Crystal record: La2HfScGa4 (P4/mmm)

La2HfScGa4 was modelled from LaScGa2 (P4/mmm) by replacing 50% of the Sc by Lu in an ordered pattern, then replacing Lu by Hf.

The geometry is from r2SCAN (VASP, 500 eV cutoff) under symmetry constraints. Single-point runs followed with revTPSS (VASP). Values from PBEsol (VASP) and the machine-learned potential PET-OMAD-S follow a separate relaxation.

Computing times, on virtual CPUs of a shared Intel Xeon server
Method | k-points | One run
r2SCAN (VASP) | 7×7×5 | 4.5 min on 2 CPUs
PBEsol (VASP) | 7×7×5 | 4.1 min on 1 CPU
revTPSS (VASP) | 7×7×5 | 11 min on 2 CPUs
PET-OMAD-S | n/a | under 1 s on 1 CPU
One run is the wall time to compute the 8-atom cell from scratch, at fixed geometry with those k-points, plus any analysis of its bands, orbitals and charges, which differs between methods.

A machine-learned potential finds that this structure, once disturbed, distorts and gains at least 14 meV per atom. The density of states is a broadened average over interpolated bands, and can be 20% or more from the value at the Fermi level itself.

The crystal is tetragonal (P4/mmm). Its primitive cell in POSCAR format:
La2HfScGa4
1.0
3.5594 -3.5594 0
3.5594 3.5594 0
0 0 7.0063
Hf Sc Ga La
1 1 4 2
Direct
0 0 0.5
0.5 0.5 0.5
0 0.5 0.2977
0.5 0 0.2977
0 0.5 0.7023
0.5 0 0.7023
0 0 0
0.5 0.5 0

Property | Method and value
Formation energy (eV/atom) | r2SCAN gives −0.561, PBEsol gives −0.531, PET-OMAD-S gives −0.539
Volume per atom (Å³) | r2SCAN gives 22.19, PBEsol gives 21.44, PET-OMAD-S gives 21.34
Density of states at E_F (states/eV per atom) | r2SCAN gives 0.60, PBEsol gives 0.62, revTPSS gives 0.66

It has no band gap in r2SCAN. r2SCAN in the program GPAW has no result, as it didn't converge within the allowed steps. PBEsol in the program GPAW has no result, as it didn't converge within the allowed steps.

At 0 K, PET-OMAD-S finds almost no stiffness against one strain.